Computed properties of Ta7Ru (I4/mmm)

This crystal was built from Nb7Ru (I4/mmm) by replacing Nb by Ta.

Method
The geometry is from r2SCAN (our DFT code, 500 eV cutoff) under symmetry constraints. Values from the hybrid HSE06 (our DFT code), PBEsol (our DFT code) and the machine-learned potential PET-OMat-S follow a separate relaxation.

Computing times, on virtual CPUs of a shared AMD EPYC server
Method | k-points | One run
r2SCAN (our DFT code) | 9×9×9 | 76 s on 1 CPU
r2SCAN (VASP) | 9×9×9 | not given
PBEsol (our DFT code) | 9×9×9 | 41 s on 1 CPU
r2SCAN-L (VASP) | 9×9×9 | not given
r2SCAN+SOC (our DFT code) | 9×9×9 | 77 s on 2 CPUs
HISS (our DFT code) | 7×7×7 | 43 s on 8 CPUs
HSE06 (our DFT code) | 7×7×7 | 39 s on 8 CPUs
PET-OMat-S | n/a | under 1 s on 1 CPU
One run is the wall time to compute the 8-atom cell from scratch, at fixed geometry with those k-points, plus any analysis of its bands, orbitals and charges, which differs between methods.

HSE06 tends to make a metal's bands too wide and its moments too large, so a GGA is often nearer to measurement. The density of states is a broadened average over interpolated bands, and can be 20% or more from the value at the Fermi level itself.

Properties
Formation energy (eV/atom): r2SCAN gives −0.147, HSE06 gives −0.189, PBEsol gives −0.132, PET-OMat-S gives −0.134
Volume per atom (Å³): r2SCAN gives 17.33, HSE06 gives 17.32, PBEsol gives 16.99, PET-OMat-S gives 17.60
Bulk modulus (GPa): r2SCAN gives 218, HSE06 gives 221, PBEsol gives 224, PET-OMat-S gives 203
Density of states at E_F (states/eV per atom): r2SCAN gives 0.82, HSE06 gives 0.67, PBEsol gives 0.84
Shear modulus (GPa): r2SCAN gives 69, HSE06 gives 69, PBEsol gives 77, PET-OMat-S gives 59
Debye temperature from elasticity (K): r2SCAN gives 266, HSE06 gives 265, PBEsol gives 280, PET-OMat-S gives 246
Highest phonon at Γ (cm⁻¹): HSE06 gives 193, PBEsol gives 191, PET-OMat-S gives 179

It has no band gap in r2SCAN, and the states at the Fermi level are mainly Ta d. It has none in HISS or HSE06 either.

Stability
At 0 K, PBEsol finds no imaginary vibration at the zone centre.

Structure
The crystal is tetragonal, I4/mmm (No. 139), with a = 4.606 Å, c = 13.069 Å. Its sites are Ta 2a (0, 0, 0), 4e (0, 0, 0.2459), 8g (0, 1/2, 0.1219); Ru 2b (0, 0, 1/2).